Relaxed structures: ScAlN2

Biaxial strain was applied to ScAlN2 in the (001) plane. Positive strain is tensile. The atoms and the rest of the lattice relaxed, so that the only stress is the imposed one.

ScAlN2 (P4/mmm), relaxed in r2SCAN (VASP):
{"group": "P4/mmm", "cell": {"a": 3.049, "c": 4.324}, "sites": [["Al", "1b", 0, 0, 0.5], ["N", "1a", 0, 0, 0], ["N", "1d", 0.5, 0.5, 0.5], ["Sc", "1c", 0.5, 0.5, 0]]}

ScAlN2 (P4/mmm), relaxed in WC (Quantum ESPRESSO):
{"group": "P4/mmm", "cell": {"a": 3.039, "c": 4.317}, "sites": [["Al", "1b", 0, 0, 0.5], ["N", "1a", 0, 0, 0], ["N", "1d", 0.5, 0.5, 0.5], ["Sc", "1c", 0.5, 0.5, 0]]}

ScAlN2 (P4/mmm), +1.2% biaxial strain in the (001) plane, relaxed in r2SCAN (VASP):
{"group": "P4/mmm", "cell": {"a": 3.086, "c": 4.29}, "sites": [["Al", "1b", 0, 0, 0.5], ["N", "1a", 0, 0, 0], ["N", "1d", 0.5, 0.5, 0.5], ["Sc", "1c", 0.5, 0.5, 0]]}

ScAlN2 (P4/mmm), +1.2% biaxial strain in the (001) plane, relaxed in WC (Quantum ESPRESSO):
{"group": "P4/mmm", "cell": {"a": 3.075, "c": 4.283}, "sites": [["Al", "1b", 0, 0, 0.5], ["N", "1a", 0, 0, 0], ["N", "1d", 0.5, 0.5, 0.5], ["Sc", "1c", 0.5, 0.5, 0]]}

ScAlN2 (P4/mmm), +1.2% biaxial strain in the (001) plane, relaxed in LDA (SIESTA):
{"group": "P4/mmm", "cell": {"a": 3.05, "c": 4.247}, "sites": [["Al", "1b", 0, 0, 0.5], ["N", "1a", 0, 0, 0], ["N", "1d", 0.5, 0.5, 0.5], ["Sc", "1c", 0.5, 0.5, 0]]}

ScAlN2 (P4/mmm), +2.4% biaxial strain in the (001) plane, relaxed in r2SCAN (VASP):
{"group": "P4/mmm", "cell": {"a": 3.123, "c": 4.258}, "sites": [["Al", "1b", 0, 0, 0.5], ["N", "1a", 0, 0, 0], ["N", "1d", 0.5, 0.5, 0.5], ["Sc", "1c", 0.5, 0.5, 0]]}

ScAlN2 (P4/mmm), +2.4% biaxial strain in the (001) plane, relaxed in WC (Quantum ESPRESSO):
{"group": "P4/mmm", "cell": {"a": 3.112, "c": 4.252}, "sites": [["Al", "1b", 0, 0, 0.5], ["N", "1a", 0, 0, 0], ["N", "1d", 0.5, 0.5, 0.5], ["Sc", "1c", 0.5, 0.5, 0]]}

ScAlN2 (P4/mmm), +2.4% biaxial strain in the (001) plane, relaxed in LDA (SIESTA):
{"group": "P4/mmm", "cell": {"a": 3.086, "c": 4.218}, "sites": [["Al", "1b", 0, 0, 0.5], ["N", "1a", 0, 0, 0], ["N", "1d", 0.5, 0.5, 0.5], ["Sc", "1c", 0.5, 0.5, 0]]}

ScAlN2 (P4/mmm), +3.6% biaxial strain in the (001) plane, relaxed in r2SCAN (VASP):
{"group": "P4/mmm", "cell": {"a": 3.159, "c": 4.228}, "sites": [["Al", "1b", 0, 0, 0.5], ["N", "1a", 0, 0, 0], ["N", "1d", 0.5, 0.5, 0.5], ["Sc", "1c", 0.5, 0.5, 0]]}

ScAlN2 (P4/mmm), +3.6% biaxial strain in the (001) plane, relaxed in PBEsol (VASP):
{"group": "P4/mmm", "cell": {"a": 3.146, "c": 4.221}, "sites": [["Al", "1b", 0, 0, 0.5], ["N", "1a", 0, 0, 0], ["N", "1d", 0.5, 0.5, 0.5], ["Sc", "1c", 0.5, 0.5, 0]]}

ScAlN2 (P4/mmm), +3.6% biaxial strain in the (001) plane, relaxed in WC (Quantum ESPRESSO):
{"group": "P4/mmm", "cell": {"a": 3.148, "c": 4.222}, "sites": [["Al", "1b", 0, 0, 0.5], ["N", "1a", 0, 0, 0], ["N", "1d", 0.5, 0.5, 0.5], ["Sc", "1c", 0.5, 0.5, 0]]}

ScAlN2 (P4/mmm), +3.6% biaxial strain in the (001) plane, relaxed in LDA (SIESTA):
{"group": "P4/mmm", "cell": {"a": 3.123, "c": 4.191}, "sites": [["Al", "1b", 0, 0, 0.5], ["N", "1a", 0, 0, 0], ["N", "1d", 0.5, 0.5, 0.5], ["Sc", "1c", 0.5, 0.5, 0]]}

ScAlN2 (P4/mmm), +3.6% biaxial strain in the (001) plane, other dimensions held, relaxed in r2SCAN (VASP):
{"group": "P4/mmm", "cell": {"a": 3.159, "c": 4.324}, "sites": [["Al", "1b", 0, 0, 0.5], ["N", "1a", 0, 0, 0], ["N", "1d", 0.5, 0.5, 0.5], ["Sc", "1c", 0.5, 0.5, 0]]}

ScAlN2 (P4/mmm), +3.6% biaxial strain in the (001) plane, other dimensions held, relaxed in PBEsol (VASP):
{"group": "P4/mmm", "cell": {"a": 3.146, "c": 4.315}, "sites": [["Al", "1b", 0, 0, 0.5], ["N", "1a", 0, 0, 0], ["N", "1d", 0.5, 0.5, 0.5], ["Sc", "1c", 0.5, 0.5, 0]]}

ScAlN2 (P4/mmm), +3.6% biaxial strain in the (001) plane, other dimensions held, relaxed in WC (Quantum ESPRESSO):
{"group": "P4/mmm", "cell": {"a": 3.148, "c": 4.317}, "sites": [["Al", "1b", 0, 0, 0.5], ["N", "1a", 0, 0, 0], ["N", "1d", 0.5, 0.5, 0.5], ["Sc", "1c", 0.5, 0.5, 0]]}

ScAlN2 (P4/mmm), +3.6% biaxial strain in the (001) plane, other dimensions held, relaxed in LDA (SIESTA):
{"group": "P4/mmm", "cell": {"a": 3.123, "c": 4.277}, "sites": [["Al", "1b", 0, 0, 0.5], ["N", "1a", 0, 0, 0], ["N", "1d", 0.5, 0.5, 0.5], ["Sc", "1c", 0.5, 0.5, 0]]}
